MnCo2Nb2O8 (C2/c)

The starting structure is that of MnZn2Nb2O8 (C2/c), with Zn replaced by Co.

Method
VASP relaxed the atoms and the lattice in PBE+U, with PBE PAW potentials (O, Mn_pv, Co, Nb_pv), a 520 eV cutoff, Gaussian smearing of 0.05 eV, U = 3.9 eV on Mn d, U = 3.32 eV on Co d and 4×4×4 k-points along the computed cell's own vectors. r2SCAN was run once at that geometry, with no U, from the same starting spins. The spins are collinear and spin–orbit coupling is left out, so no moment has an orbital part. An atom's moment is the part within a sphere round it, so the atoms' moments needn't add up to the cell's. In a test, such moments on V to Ni lay typically 0.2 to 0.4 μB from measured ordered moments. In a test, a search of spin orders like the one below ended with antiparallel spins for three in four known antiferromagnets, and with parallel ones for seven in eight ferromagnets.

Computing times, on virtual CPUs of a shared server
Method | k-points | Work | Runs | Total CPU time
PBE+U (VASP) | 4×4×4 | 1 cell of 26 atoms, relaxed | 4 | 18 h
r2SCAN (VASP) | 4×4×4 | 1 cell of 26 atoms, fixed geometry | 1 | 3.9 h
A total includes any relaxation, mostly from another method's geometry, and further runs for band edges, spin states, other properties or references, whose cells and meshes can differ.

The PBE+U formation energy is against the pure elements, each relaxed by the same method but with no U on Mn or Co. It includes the fitted corrections of Wang et al. (2021) that the Materials Project uses: −0.687 eV for each O, −1.668 eV for each Mn and −1.638 eV for each Co. In a test on known compounds, such values lay typically 0.05 eV per atom from measured enthalpies, and over 0.18 in one case of ten. It doesn't show whether the crystal is stable against other compounds.

Results
Property | Method and value
Net spin moment of the 26-atom cell | PBE+U gives 22.00 μB, r2SCAN gives 22.00 μB
Formation energy | PBE+U gives −2.383 eV/atom
Volume | PBE+U gives 11.89 Å³ per atom

In PBE+U the state given has parallel spins, and a gap at the computed k-points. Its spins started with sizes of 5 μB on Mn, 4 μB on Co and 0.6 μB on Nb. The crystal was first relaxed from a start with parallel spins, and two other patterns of signs were then tried at that geometry. The first state is the one given. The nearest other had antiparallel spins that cancel, and lay within 1 meV per atom of Co or Mn of it, above or below. So small a difference leaves the true order open. The relaxation kept the symmetry of the atoms and their starting spins. Any distortions of under 0.02 Å were then averaged out.

Structure
The crystal is monoclinic (C2/c). Its 26-atom cell in extended XYZ format, in Å:
26
Lattice="9.7888 -3.0239 -0.0454 9.7888 3.0239 -0.0454 -0.0276 0 5.2232" pbc="T T T"
O 11.205 2.384 2.19
O 8.359 2.384 0.331
O 8.345 -2.384 2.942
O 11.191 -2.384 4.802
O 10.946 0.753 4.698
O 8.59 0.753 3.046
O 8.604 -0.753 0.434
O 10.96 -0.753 2.086
O 3.665 -0.657 0.257
O 15.899 -0.657 2.264
O 13.532 -0.882 0.54
O 6.032 -0.882 1.981
O 6.018 0.882 4.592
O 13.518 0.882 3.152
O 3.651 0.657 2.869
O 15.885 0.657 4.875
Mn 9.768 -0.99 3.872
Mn 9.782 0.99 1.26
Co 5.269 -0.821 3.864
Co 14.268 -0.821 3.88
Co 14.282 0.821 1.268
Co 5.282 0.821 1.253
Nb 12.071 2.001 3.933
Nb 7.465 2.001 3.811
Nb 7.479 -2.001 1.199
Nb 12.085 -2.001 1.322

Spin moments in μB, in the same order of atoms:
PBE+U: 0.01 0.01 0.01 0.01 0.02 0.02 0.02 0.02 0.09 0.09 0.09 0.09 0.09 0.09 0.09 0.09 4.61 4.61 2.70 2.70 2.70 2.70 0.12 0.12 0.12 0.12
r2SCAN: 0.02 0.02 0.02 0.02 0.02 0.02 0.02 0.02 0.12 0.12 0.13 0.13 0.13 0.13 0.12 0.12 4.52 4.52 2.66 2.66 2.66 2.66 0.14 0.14 0.14 0.14